Relaxed structures: Mo2SSe3

The amount of I in Mo2SSe3 was varied, by putting it in place of one Se atom (site 1 of 3) in cells of 36 and 12 atoms. In each cell the atoms and the lattice relaxed.

I substituting for Se (site 1 of 3) in Mo2SSe3 (P-6m2), 5.56% I, spin-polarized, relaxed in PBE+D3(BJ) (VASP):
{"group": "P31m", "cell": {"a": 5.625, "c": 25.319}, "sites": [["I", "1a", 0, 0, 0.9255], ["Mo", "1a", 0, 0, 0.2564], ["Mo", "1a", 0, 0, 0.7426], ["Mo", "2b", "1/3", "2/3", 0.2563], ["Mo", "2b", "1/3", "2/3", 0.7422], ["Mo", "3c", 0, 0.6591, 0.0036], ["Mo", "3c", 0, 0.6667, 0.4993], ["S", "3c", 0, 0.6666, 0.3164], ["S", "3c", 0, 0.6672, 0.6822], ["Se", "1a", 0, 0, 0.0689], ["Se", "1a", 0, 0, 0.4327], ["Se", "1a", 0, 0, 0.5659], ["Se", "2b", "1/3", "2/3", 0.0711], ["Se", "2b", "1/3", "2/3", 0.4327], ["Se", "2b", "1/3", "2/3", 0.566], ["Se", "2b", "1/3", "2/3", 0.9354], ["Se", "3c", 0, 0.6646, 0.8095], ["Se", "3c", 0, 0.667, 0.1892]]}

I substituting for Se (site 1 of 3) in Mo2SSe3 (P-6m2), 16.7% I, spin-polarized, relaxed in PBE+D3(BJ) (VASP):
12
Lattice="-1.6315 -2.8259 0 3.2631 0 0 0 0 25.7174" pbc="T T T"
I 0 -1.884 1.836
Se 0 0 5.063
Mo 0 -1.884 6.758
S 0 0 8.274
Se 0 -1.884 11.219
Mo 0 0 12.9
Se 0 -1.884 14.581
S 0 0 17.526
Mo 0 -1.884 19.04
Se 0 0 20.734
Se 0 -1.884 23.788
Mo 0 0 25.445
